Computed properties of SrYZnTaO6 (F-43m)

This crystal was modelled from SrLaZnNbO6 (F-43m) by replacing Nb by Ta, then replacing La by Y.

Method
VASP relaxed the cell in PBE, with PBE PAW potentials (O, Zn, Sr_sv, Y_sv, Ta_pv), a 520 eV cutoff, Gaussian smearing of 0.02 eV, at least 30 steps in each loop of a response to a field. That geometry also served for the hybrid HSE06@PBE (GPAW).

Computing times, on virtual CPUs of a shared server
Method | k-points | One run
PBE (VASP) | 6×6×6 | not given
r2SCAN (Quantum ESPRESSO) | 6×6×6 | 9.1 min on 4 CPUs
HSE06@PBE (GPAW) | 3×3×3 | not given
One run is the wall time to compute the 10-atom cell from scratch, at fixed geometry with those k-points, plus any analysis of its bands, orbitals and charges, which differs between methods.

A machine-learned potential finds that this structure, once disturbed, distorts and gains at least 222 meV per atom. The HSE06@PBE k-mesh misses a band edge, which was reached by a step of 0.20 eV along the PBE bands.

Structure
The crystal is cubic (F-43m). Its primitive cell in JSON:
{"lattice_angstrom": [[0.0, 4.0047, 4.0047], [4.0047, 0.0, 4.0047], [4.0047, 4.0047, 0.0]], "species": ["O", "O", "O", "O", "O", "O", "Zn", "Sr", "Ta", "Y"], "fractional": [[0.746, 0.254, 0.254], [0.746, 0.746, 0.254], [0.746, 0.254, 0.746], [0.254, 0.746, 0.254], [0.254, 0.254, 0.746], [0.254, 0.746, 0.746], [0.0, 0.0, 0.0], [0.25, 0.25, 0.25], [0.5, 0.5, 0.5], [0.75, 0.75, 0.75]]}

Properties
Band gap (eV): PBE gives 2.51, HSE06@PBE gives 4.78
Formation energy (eV/atom): PBE gives −2.602
Volume per atom (Å³): PBE gives 12.85
Harmonic-mean electron mass (m_e): PBE gives 0.776

In PBE the gap is indirect; the valence edge is mainly O p and Zn d; the conduction edge is mainly Y d.

Stability
At 0 K, the machine-learned potential MACE-MPA-0 finds it unstable, with imaginary vibration at the zone centre (down to 291i cm⁻¹).